Computed properties of SbBN2 (P-6m2)

SbBN2 was derived from AlBN2 (P-6m2; itself made from BN by substitution) by replacing Al by Sb.

How was it computed?
We optimised the atoms and lattice with plane-wave rev-vdW-DF2 in Quantum ESPRESSO, keeping the symmetry.

Computing times, on virtual CPUs of a shared server
Method | k-points | One run
rev-vdW-DF2 (Quantum ESPRESSO) | 15×15×6 | 2.3 min on 2 CPUs
TPSS (VASP) | 15×15×6 | not given
HSE06 (VASP) | 8×8×4 | not given
One run is the wall time to compute the 4-atom cell from scratch, at fixed geometry with those k-points, plus any analysis of its bands, orbitals and charges, which differs between methods.

The cell's proportions changed by 52% as it relaxed. A machine-learned potential finds that this structure, once disturbed, distorts and gains at least 1228 meV per atom. The density of states is a broadened average over interpolated bands, and can be 20% or more from the value at the Fermi level itself. The Fermi velocity is from interpolated bands, which at times puts it 10 to 20% too low.

What does the calculation predict?
Formation energy (eV/atom): rev-vdW-DF2 gives 1.503
Volume per atom (Å³): rev-vdW-DF2 gives 12.33
Density of states at E_F (states/eV per atom): rev-vdW-DF2 gives 0.47
Mean Fermi velocity (10⁵ m/s): rev-vdW-DF2 gives 4.6

It has no band gap in rev-vdW-DF2, and the states at the Fermi level are mainly B p and N p.

What is known of its stability?
In rev-vdW-DF2 it is unstable against its elements.

Where are the atoms?
The crystal is hexagonal (P-6m2). Its primitive cell in JSON:
{"lattice_angstrom": [[3.4307, 0.0, 0.0], [-1.7154, 2.9711, 0.0], [0.0, 0.0, 4.839]], "species": ["B", "N", "N", "Sb"], "fractional": [[0.0, 0.0, 0.0], [0.3333, 0.6667, 0.0], [0.6667, 0.3333, 0.5], [0.3333, 0.6667, 0.5]]}